Computed properties of Ti5Co4Pt (P4/mmm)

Ti5Co4Pt was modelled from Ti5Co4Al (P4/mmm) by replacing Al by Pt.

We optimised the atoms and lattice with plane-wave PBEsol in GPAW, keeping the symmetry. We then ran rMS-RPBEl (VASP) and optB86b-vdW (VASP) on the result. For comparison we relaxed it with the machine-learned potential SevenNet-l3i5.

Computing times, on virtual CPUs of a shared Intel Xeon server
Method | k-points | One run
PBEsol (GPAW) | 11×11×2 | 4.7 min on 8 CPUs
optB86b-vdW (VASP) | 11×11×2 | not given
rMS-RPBEl (VASP) | 11×11×2 | not given
SevenNet-l3i5 | n/a | under 1 s on 1 CPU
PBEsol+DMFT (w2dynamics) | 12×12×2 | not given
One run is the wall time to compute the 10-atom cell from scratch, at fixed geometry with those k-points, plus any analysis of its bands, orbitals and charges, which differs between methods. DMFT's k-points and times are for primitive cells, which can have fewer atoms, and one run covers its bands and all the iterations of its loop.

rMS-RPBEl is a regularised meta-GGA “made simple”, meant for molecules on metals. The density of states is a broadened average over interpolated bands, and can be 20% or more from the value at the Fermi level itself. The spins were started parallel, and another order may lie lower.

The crystal is tetragonal (P4/mmm). Its primitive cell in extended XYZ format, in Å:
10
Lattice="0 -2.0381 2.0381 0 2.0381 2.0381 -15.8639 0 0" pbc="T T T"
Pt -7.932 0 2.038
Ti 0 0 0
Ti -3.017 0 0
Ti -12.847 0 0
Ti -6.059 0 0
Ti -9.805 0 0
Co -1.504 0 2.038
Co -14.36 0 2.038
Co -4.47 0 2.038
Co -11.393 0 2.038

Property | Method and value
Formation energy (eV/atom) | PBEsol gives −0.497, SevenNet-l3i5 gives −0.524
Spin moment per atom (μB) | PBEsol gives 0.23, rMS-RPBEl gives 0.35, optB86b-vdW gives 0.11
Volume per atom (Å³) | PBEsol gives 13.18, SevenNet-l3i5 gives 13.67
Bulk modulus (GPa) | SevenNet-l3i5 gives 155
Density of states at E_F (states/eV per atom) | PBEsol gives 1.11, rMS-RPBEl gives 0.75, optB86b-vdW gives 1.27

It has no band gap in PBEsol, and the states at the Fermi level are mainly Co d and Ti d. Dynamical mean-field theory (PBEsol+DMFT in w2dynamics; U = 7.3 eV and J = 0.88 eV on Co d; U = 3.7 eV and J = 0.57 eV on Ti d) describes the paramagnet at 600 K. Such results depend on U and J. The paramagnet is a Fermi liquid. It has a mass enhancement of 1.5 and no large unscreened d moment.

At 0 K, SevenNet-l3i5 finds it unstable, with imaginary vibration in a supercell of 40 atoms (down to 70i cm⁻¹).